Crystal record: K2Na3Br5 (C2/m)

K2Na3Br5 was built from K2Li3Br5 (C2/m) by replacing Li by Na.

Method
Structure relaxed by r2SCAN in the program VASP. Also run on that structure: the hybrid HSE06 (VASP). Relaxed separately: PBEsol (VASP) and the machine-learned potential SevenNet-l3i5+D3(BJ).

Computing times, on virtual CPUs of a shared Intel Xeon server
Method | k-points | One run
r2SCAN (VASP) | 6×6×6 | not given
r2SCAN (GPAW) | 6×6×6 | 19 min on 8 CPUs
PBEsol (VASP) | 6×6×6 | not given
TPSS (VASP) | 6×6×6 | not given
HLE17 (VASP) | 6×6×6 | not given
HSE06 (VASP) | 4×4×4 | not given
SevenNet-l3i5+D3(BJ) | n/a | under 1 s on 1 CPU
One run is the wall time to compute the 10-atom cell from scratch, at fixed geometry with those k-points, plus any analysis of its bands, orbitals and charges, which differs between methods.

The formation energy's elemental references include the Br2 molecule.

Structure
Monoclinic, C2/m (No. 12), with a = 15.534 Å, b = 4.357 Å, c = 11.146 Å, β = 125.4°
Na 2a (0, 0, 0), 4i (0.6137, 0, 0.3736)
K 4i (0.1717, 0, 0.7674)
Br 2d (0, 1/2, 1/2), 4i (0.1964, 0, 0.3078), 4i (0.4091, 0, 0.0843)

K has 7 Br at 3.31 to 3.41 Å.

Properties
Band gap (eV): r2SCAN gives 4.70, HSE06 gives 5.21, PBEsol gives 3.90
Formation energy (eV/atom): r2SCAN gives −1.947, PBEsol gives −1.720, SevenNet-l3i5+D3(BJ) gives −1.845
Volume per atom (Å³): r2SCAN gives 30.73, PBEsol gives 30.31, SevenNet-l3i5+D3(BJ) gives 30.08
Bulk modulus (GPa): SevenNet-l3i5+D3(BJ) gives 19
Harmonic-mean electron mass (m_e): r2SCAN gives 0.370, PBEsol gives 0.346

In r2SCAN the gap is direct; the valence edge is mainly Br p; the conduction edge is mainly Br s and Na s.

Stability
At 0 K, SevenNet-l3i5+D3(BJ) finds no imaginary vibration in a supercell of 80 atoms.